Tetragonal LiBiCr4O8 from first principles

The starting structure is that of MgCr2O4 (Fd-3m), with Mg replaced by equal parts of Li and Bi in one ordered arrangement.

We optimised the atoms and lattice with plane-wave PBEsol in VASP, keeping the symmetry.

Computing times, on virtual CPUs of a shared server
Method | k-points | One run
PBEsol (VASP) | 5×5×5 | 2.9 min on 4 CPUs
One run is the wall time to compute the 14-atom cell from scratch, at fixed geometry with those k-points, plus any analysis of its bands, orbitals and charges, which differs between methods.

Spin-orbit coupling is left out of the properties listed below, though the crystal holds Bi. Bulk LiBiCr4O8 was computed with one antiparallel order, which can lower its symmetry. At its relaxed geometry under PBEsol, the parallel order ends about 65 meV per magnetic atom higher, and no other order was tried.

{"space_group": "I-4m2 (No. 119)", "abc_angstrom": [6.093, 6.093, 8.35], "angles": [90, 90, 90], "sites": [["Li", "2c", 0, 0.5, 0.25], ["O", "8i", 0, 0.2176, 0.3829], ["O", "8i", 0.2965, 0, 0.1429], ["Cr", "8i", 0.2423, 0, 0.3805], ["Bi", "2a", 0, 0, 0]]}

Li has 4 O at 2.05 Å; Cr has 6 O at 1.98 to 2.01 Å; Bi has 4 O at 2.16 Å.

The machine-learned potential SevenNet-l3i5 relaxes the crystal into a higher symmetry, or very nearly so.

Property | PBEsol
Band gap (eV) | 1.13
Formation energy (eV/atom) | −1.861
Volume per atom (Å³) | 11.07
Harmonic-mean electron mass (m_e) | 0.857

In PBEsol the gap is indirect; the valence edge is mainly Cr d and O p.